Relaxed structures: Si3Mo2C2N3

In Si3Mo2C2N3 at 16 GPa, every Mo atom was replaced by Nb, Ru or W. Each began in the structure of Si3Mo2C2N3, and the atoms and the lattice relaxed at 16 GPa within its symmetry.

Si3Nb2C2N3 (R3m), at 16 GPa, relaxed in r2SCAN (VASP):
{"group": "R3m", "cell": {"a": 2.786, "c": 38.552}, "sites": [["C", "3a", 0, 0, 0.1012], ["C", "3a", 0, 0, 0.7089], ["N", "3a", 0, 0, 0.2926], ["N", "3a", 0, 0, 0.4901], ["N", "3a", 0, 0, 0.9077], ["Nb", "3a", 0, 0, 0.0032], ["Nb", "3a", 0, 0, 0.198], ["Si", "3a", 0, 0, 0.4023], ["Si", "3a", 0, 0, 0.6004], ["Si", "3a", 0, 0, 0.7956]]}

Si3Nb2C2N3 (R3m), at 16 GPa, relaxed in PBEsol (VASP):
{"group": "R3m", "cell": {"a": 2.784, "c": 38.282}, "sites": [["C", "3a", 0, 0, 0.1013], ["C", "3a", 0, 0, 0.7083], ["N", "3a", 0, 0, 0.2928], ["N", "3a", 0, 0, 0.491], ["N", "3a", 0, 0, 0.9072], ["Nb", "3a", 0, 0, 0.0028], ["Nb", "3a", 0, 0, 0.1982], ["Si", "3a", 0, 0, 0.4022], ["Si", "3a", 0, 0, 0.6003], ["Si", "3a", 0, 0, 0.7959]]}

Si3Ru2C2N3 (R3m), at 16 GPa, relaxed in r2SCAN (VASP):
{"group": "R3m", "cell": {"a": 2.76, "c": 38.501}, "sites": [["C", "3a", 0, 0, 0.2939], ["C", "3a", 0, 0, 0.8998], ["N", "3a", 0, 0, 0.0968], ["N", "3a", 0, 0, 0.5107], ["N", "3a", 0, 0, 0.7104], ["Ru", "3a", 0, 0, 0.7995], ["Ru", "3a", 0, 0, 0.9939], ["Si", "3a", 0, 0, 0.2017], ["Si", "3a", 0, 0, 0.3986], ["Si", "3a", 0, 0, 0.5948]]}

Si3W2C2N3 (R3m), at 16 GPa, relaxed in r2SCAN (VASP):
{"group": "R3m", "cell": {"a": 2.754, "c": 38.814}, "sites": [["C", "3a", 0, 0, 0.1012], ["C", "3a", 0, 0, 0.7086], ["N", "3a", 0, 0, 0.2919], ["N", "3a", 0, 0, 0.4902], ["N", "3a", 0, 0, 0.907], ["Si", "3a", 0, 0, 0.403], ["Si", "3a", 0, 0, 0.6005], ["Si", "3a", 0, 0, 0.7956], ["W", "3a", 0, 0, 0.004], ["W", "3a", 0, 0, 0.198]]}
